WOs2Al (Fm-3m)

This crystal was modelled from VFe2Al (Fm-3m) by replacing V by W, then replacing Fe by Os.

Structure relaxed by PBE in the program Quantum ESPRESSO. Relaxed separately: the machine-learned potential PET-OMat-S, r2SCAN (VASP) and PBEsol (VASP).

Computing times, on virtual CPUs of a shared server
Method | k-points | One run
PBE (Quantum ESPRESSO) | 11×11×11 | 60 s on 2 CPUs
PBEsol (VASP) | 11×11×11 | not given
r2SCAN (VASP) | 11×11×11 | not given
PET-OMat-S | n/a | under 1 s on 1 CPU
One run is the wall time to compute the 4-atom cell from scratch, at fixed geometry with those k-points, plus any analysis of its bands, orbitals and charges, which differs between methods.

The density of states is a broadened average over interpolated bands, and can be 20% or more from the value at the Fermi level itself. The Fermi velocity is from interpolated bands, which at times puts it 10 to 20% too low.

The crystal is cubic (Fm-3m). Its primitive cell in extended XYZ format, in Å:
4
Lattice="0 3.081 3.081 3.081 0 3.081 3.081 3.081 0" pbc="T T T"
Al 0 0 0
W 3.081 3.081 3.081
Os 1.54 1.54 1.54
Os 4.621 4.621 4.621

At 0 K, PET-OMat-S finds no imaginary vibration in a supercell of 32 atoms.

Property | PBE | PET-OMat-S | r2SCAN | PBEsol
Formation energy (eV/atom) | −0.124 | −0.142 | −0.210 | −0.128
Volume per atom (Å³) | 14.62 | 14.67 | 14.31 | 14.28
Bulk modulus (GPa) | n/a | 276 | n/a | n/a
Density of states at E_F (states/eV per atom) | 0.71 | n/a | 0.65 | 0.68
Mean Fermi velocity (10⁵ m/s) | 3.3 | n/a | 3.6 | 3.4

It has no band gap in PBE, and the states at the Fermi level are mainly W d and Os d.